Computed properties of Mn6AgZnCN (P4mm)

This crystal was derived from Mn6AgZnN2 (P4/mmm; itself made from Mn3ZnN by substitution) by making a 1 + 1 superlattice of N and C (001) planes.

We optimised the atoms and lattice with plane-wave PBEsol in VASP, keeping the symmetry. We then ran r2SCAN (Quantum ESPRESSO) on the result. For comparison we relaxed it with the machine-learned potential PET-OMat-S.

Computing times, on virtual CPUs of a shared server
Method | k-points | One run
PBEsol (VASP) | 8×8×4 | not given
r2SCAN (Quantum ESPRESSO) | 8×8×4 | 12 min on 16 CPUs
PET-OMat-S | n/a | under 1 s on 1 CPU
One run is the wall time to compute the 10-atom cell from scratch, at fixed geometry with those k-points, plus any analysis of its bands, orbitals and charges, which differs between methods.

The density of states is a broadened average over interpolated bands, and can be 20% or more from the value at the Fermi level itself. The formation energy's elemental references include diamond-cubic C and antiferromagnetic fcc Mn. The spins were started parallel, and another order may lie lower.

Formation energy (eV/atom): PBEsol gives −0.094, PET-OMat-S gives −0.109
Spin moment per atom (μB): PBEsol gives 1.10, r2SCAN gives 1.96
Volume per atom (Å³): PBEsol gives 11.05, PET-OMat-S gives 11.82
Bulk modulus (GPa): PET-OMat-S gives 89
Density of states within 0.4 eV of E_F (states/eV per atom): PBEsol gives 0.87, r2SCAN gives 0.36

It has no band gap in PBEsol, and the states at the Fermi level are mainly Mn d.

At 0 K, PET-OMat-S finds no imaginary vibration in a supercell of 40 atoms.

{"space_group": "P4mm (No. 99)", "abc_angstrom": [3.789, 3.789, 7.696], "angles": [90, 90, 90], "sites": [["C", "1b", 0.5, 0.5, 0.2485], ["N", "1b", 0.5, 0.5, 0.752], ["Mn", "2c", 0, 0.5, 0.2298], ["Mn", "1b", 0.5, 0.5, 0.9971], ["Mn", "2c", 0, 0.5, 0.7706], ["Mn", "1b", 0.5, 0.5, 0.5004], ["Zn", "1a", 0, 0, 0.002], ["Ag", "1a", 0, 0, 0.4992]]}